Mn6Hg2CN (P4/mmm)

Mn6Hg2CN was modelled from Mn6Zn2CN (P4/mmm) by replacing Zn by Hg.

PBE: plane-wave DFT (VASP), gave the structure
MACE-MPA-0: machine-learned potential, relaxed for itself
SCAN: meta-GGA DFT (VASP), at the PBE geometry
LDA: all-electron DFT (FLEUR), at the PBE geometry

Computing times, on virtual CPUs of a shared server
Method | k-points | One run
PBE (VASP) | 8×8×4 | not given
LDA (FLEUR) | 8×8×4 | 20 min on 8 CPUs
SCAN (VASP) | 8×8×4 | not given
MACE-MPA-0 | n/a | under 1 s on 1 CPU
One run is the wall time to compute the 10-atom cell from scratch, at fixed geometry with those k-points, plus any analysis of its bands, orbitals and charges, which differs between methods.

The density of states is a broadened average over interpolated bands, and can be 20% or more from the value at the Fermi level itself. The formation energy's elemental references include diamond-cubic C and antiferromagnetic fcc Mn. The spins were started parallel, and another order may lie lower.

The crystal is tetragonal (P4/mmm). Its primitive cell in extended XYZ format, in Å:
10
Lattice="4.0283 0 0 0 4.0283 0 0 0 8.093" pbc="T T T"
C 0 0 4.046
N 0 0 0
Mn 0 0 2.036
Mn 0 0 6.056
Mn 0 2.014 0
Mn 0 2.014 4.046
Mn 2.014 0 0
Mn 2.014 0 4.046
Hg 2.014 2.014 2.029
Hg 2.014 2.014 6.064

At 0 K, MACE-MPA-0 finds no imaginary vibration in a supercell of 40 atoms.

Property | Method and value
Formation energy (eV/atom) | PBE gives −0.004, MACE-MPA-0 gives −0.019
Spin moment per atom (μB) | PBE gives 1.87, SCAN gives 2.11, LDA gives 1.54
Volume per atom (Å³) | PBE gives 13.13, MACE-MPA-0 gives 12.87
Bulk modulus (GPa) | MACE-MPA-0 gives 119
Density of states within 0.4 eV of E_F (states/eV per atom) | PBE gives 0.72, SCAN gives 0.36, LDA gives 1.04

It has no band gap in PBE, and the states at the Fermi level are mainly Mn d.